Relaxed structures: MnCuAl4

One point defect at a time was put into MnCuAl4: Mn-on-Al antisite; Cu vacancy; Al-on-Cu antisite. The perfect cell has 24 atoms. Its lattice was held, and the atoms relaxed.

A neutral Mn-on-Al antisite in MnCuAl4 (I422), 24-atom cell, spin-polarized, relaxed in PBE (VASP):
24
Lattice="-5.9314 0 5.2499 -5.9314 0 -5.2499 0 -5.9314 5.2499" pbc="T T T"
Mn -5.96 -0.046 -2.606
Al -4.729 -1.779 -1.3
Al -7.709 -1.212 -1.306
Mn -8.891 -2.981 0.014
Al -7.665 -4.736 1.317
Mn -4.844 -4.053 1.312
Al -7.11 -1.787 1.312
Al -1.19 -1.776 1.312
Al -4.161 -1.232 1.308
Al -10.061 -1.128 1.314
Cu -8.902 -2.962 2.624
Cu -2.945 -2.969 2.62
Mn -5.916 -0.006 2.611
Al -4.196 -4.703 3.862
Al -7.118 -4.168 3.925
Al -1.182 -4.172 3.945
Al -4.725 -1.784 3.929
Al -7.685 -1.188 3.931
Al -10.125 -4.701 4.013
Mn -8.851 -2.937 5.231
Cu -5.935 -5.927 5.251
Cu -5.928 -0.021 5.255
Al -7.769 -4.768 6.561
Al -4.686 -4.211 6.562

A neutral Cu vacancy in MnCuAl4 (I422), 24-atom cell, spin-polarized, relaxed in PBE (VASP):
{"group": "I422", "cell": {"a": 8.388, "c": 10.5}, "sites": [["Al", "16k", 0.0401, 0.2423, 0.8761], ["Al", "16k", 0.0422, 0.2512, 0.3748], ["Cu", "2b", 0, 0, 0.5], ["Cu", "4d", 0, 0.5, 0.25], ["Mn", "4c", 0, 0.5, 0], ["Mn", "4e", 0, 0, 0.2526]]}

A neutral Al-on-Cu antisite in MnCuAl4 (I422), 24-atom cell, spin-polarized, relaxed in PBE (VASP):
{"group": "I422", "cell": {"a": 8.388, "c": 10.5}, "sites": [["Al", "2a", 0, 0, 0], ["Al", "16k", 0.0593, 0.2487, 0.3755], ["Al", "16k", 0.0642, 0.2582, 0.8714], ["Cu", "2b", 0, 0, 0.5], ["Cu", "4d", 0, 0.5, 0.25], ["Mn", "4c", 0, 0.5, 0], ["Mn", "4e", 0, 0, 0.2425]]}
